Triclinic NbV3S12 from first principles

This crystal was derived from NbS3 (P-1) by replacing 75% of the Nb by V in an ordered pattern.

Method
Structure relaxed by rev-vdW-DF2 in the program VASP. Also run on that structure: r2SCAN+D3(BJ) (GPAW).

Computing times, on virtual CPUs of a shared Intel Xeon server
Method | k-points | One run
rev-vdW-DF2 (VASP) | 6×5×3 | not given
r2SCAN+D3(BJ) (GPAW) | 6×5×3 | 15 min on 8 CPUs
HSE06+D3(BJ) (VASP) | 3×3×2 | not given
One run is the wall time to compute the 16-atom cell from scratch, at fixed geometry with those k-points, plus any analysis of its bands, orbitals and charges, which differs between methods.

The formation energy's elemental references include the S8 molecule. The density of states is a broadened average over interpolated bands, and can be 20% or more from the value at the Fermi level itself. The spins were started parallel, and another order may lie lower.

Structure
Triclinic, P1 (No. 1), with a = 4.837 Å, b = 6.536 Å, c = 8.836 Å, α = 90.0°, β = 96.5°, γ = 90.0°
S (0.957, 0.612, 0.176), (0.023, 0.376, 0.813), (0.955, 0.138, 0.172), (0.032, 0.874, 0.831), (0.742, 0.374, 0.464), (0.260, 0.627, 0.551), (0.738, 0.876, 0.447), (0.261, 0.123, 0.553), (0.615, 0.875, 0.837), (0.405, 0.138, 0.170), (0.610, 0.376, 0.817), (0.405, 0.613, 0.174)
V (0.782, 0.104, 0.655), (0.781, 0.647, 0.653), (0.218, 0.371, 0.350)
Nb (0.216, 0.879, 0.338)

Properties
Formation energy (eV/atom): rev-vdW-DF2 gives −0.824
Spin moment per atom (μB): rev-vdW-DF2 gives 0.04, r2SCAN+D3(BJ) gives 0.17
Volume per atom (Å³): rev-vdW-DF2 gives 17.35
Density of states within 0.4 eV of E_F (states/eV per atom): rev-vdW-DF2 gives 0.38, r2SCAN+D3(BJ) gives 0.35

It has no band gap in rev-vdW-DF2, and the states at the Fermi level are mainly V d and S p.